Relaxed structures: ZrS

In ZrS, every S atom was replaced by Se or Te. Each began in the structure of ZrS, and the atoms and the lattice relaxed within its symmetry.

ZrS (P4/nmm), relaxed in PBEsol (VASP):
{"group": "P4/nmm", "origin": 2, "cell": {"a": 3.575, "c": 5.417}, "sites": [["S", "2c", 0.25, 0.25, 0.2983], ["Zr", "2c", 0.25, 0.25, 0.8092]]}

ZrS (P4/nmm), relaxed in mBEEF (VASP):
{"group": "P4/nmm", "origin": 2, "cell": {"a": 3.58, "c": 5.641}, "sites": [["S", "2c", 0.25, 0.25, 0.2946], ["Zr", "2c", 0.25, 0.25, 0.8209]]}

ZrS (P4/nmm), relaxed in optB88-vdW (SIESTA):
{"group": "P4/nmm", "origin": 2, "cell": {"a": 3.622, "c": 5.536}, "sites": [["S", "2c", 0.25, 0.25, 0.2988], ["Zr", "2c", 0.25, 0.25, 0.8119]]}

ZrSe (P4/nmm), relaxed in PBEsol (VASP):
{"group": "P4/nmm", "origin": 2, "cell": {"a": 3.621, "c": 6.0}, "sites": [["Se", "2c", 0.25, 0.25, 0.3162], ["Zr", "2c", 0.25, 0.25, 0.8359]]}

ZrSe (P4/nmm), relaxed in LDA (ABINIT):
{"group": "P4/nmm", "origin": 2, "cell": {"a": 3.608, "c": 5.889}, "sites": [["Se", "2c", 0.25, 0.25, 0.3162], ["Zr", "2c", 0.25, 0.25, 0.8324]]}

ZrSe (P4/nmm), relaxed in optB88-vdW (SIESTA):
{"group": "P4/nmm", "origin": 2, "cell": {"a": 3.661, "c": 6.381}, "sites": [["Se", "2c", 0.25, 0.25, 0.3061], ["Zr", "2c", 0.25, 0.25, 0.8498]]}

ZrTe (P4/nmm), relaxed in PBEsol (VASP):
{"group": "P4/nmm", "origin": 2, "cell": {"a": 3.759, "c": 6.752}, "sites": [["Te", "2c", 0.25, 0.25, 0.3125], ["Zr", "2c", 0.25, 0.25, 0.8634]]}

ZrTe (P4/nmm), relaxed in LDA (ABINIT):
{"group": "P4/nmm", "origin": 2, "cell": {"a": 3.737, "c": 6.685}, "sites": [["Te", "2c", 0.25, 0.25, 0.3128], ["Zr", "2c", 0.25, 0.25, 0.8623]]}

ZrTe (P4/nmm), relaxed in mBEEF (VASP) (doubtful: it relaxed to a cell whose proportions differ from the given one's by over 8%):
{"group": "P4/nmm", "origin": 2, "cell": {"a": 3.765, "c": 7.884}, "sites": [["Te", "2c", 0.25, 0.25, 0.2707], ["Zr", "2c", 0.25, 0.25, 0.8872]]}

ZrTe (P4/nmm), relaxed in HSE06 (VASP):
{"group": "P4/nmm", "origin": 2, "cell": {"a": 3.769, "c": 7.113}, "sites": [["Te", "2c", 0.25, 0.25, 0.3], ["Zr", "2c", 0.25, 0.25, 0.8733]]}

ZrTe (P4/nmm), relaxed in optB88-vdW (SIESTA):
{"group": "P4/nmm", "origin": 2, "cell": {"a": 3.804, "c": 7.32}, "sites": [["Te", "2c", 0.25, 0.25, 0.2974], ["Zr", "2c", 0.25, 0.25, 0.8781]]}

ZrSe (P4/nmm), held on the lattice of ZrS, relaxed in PBEsol (VASP):
{"group": "P4/nmm", "origin": 2, "cell": {"a": 3.574, "c": 5.418}, "sites": [["Se", "2c", 0.25, 0.25, 0.3199], ["Zr", "2c", 0.25, 0.25, 0.8239]]}

ZrSe (P4/nmm), held on the lattice of ZrS, relaxed in LDA (ABINIT):
{"group": "P4/nmm", "origin": 2, "cell": {"a": 3.556, "c": 5.362}, "sites": [["Se", "2c", 0.25, 0.25, 0.318], ["Zr", "2c", 0.25, 0.25, 0.8222]]}

ZrSe (P4/nmm), held on the lattice of ZrS, relaxed in r2SCAN (VASP):
{"group": "P4/nmm", "origin": 2, "cell": {"a": 3.599, "c": 5.554}, "sites": [["Se", "2c", 0.25, 0.25, 0.318], ["Zr", "2c", 0.25, 0.25, 0.8256]]}

ZrSe (P4/nmm), held on the lattice of ZrS, relaxed in mBEEF (VASP):
{"group": "P4/nmm", "origin": 2, "cell": {"a": 3.58, "c": 5.641}, "sites": [["Se", "2c", 0.25, 0.25, 0.3184], ["Zr", "2c", 0.25, 0.25, 0.8284]]}

ZrSe (P4/nmm), held on the lattice of ZrS, relaxed in optB88-vdW (SIESTA):
{"group": "P4/nmm", "origin": 2, "cell": {"a": 3.622, "c": 5.536}, "sites": [["Se", "2c", 0.25, 0.25, 0.3194], ["Zr", "2c", 0.25, 0.25, 0.8261]]}
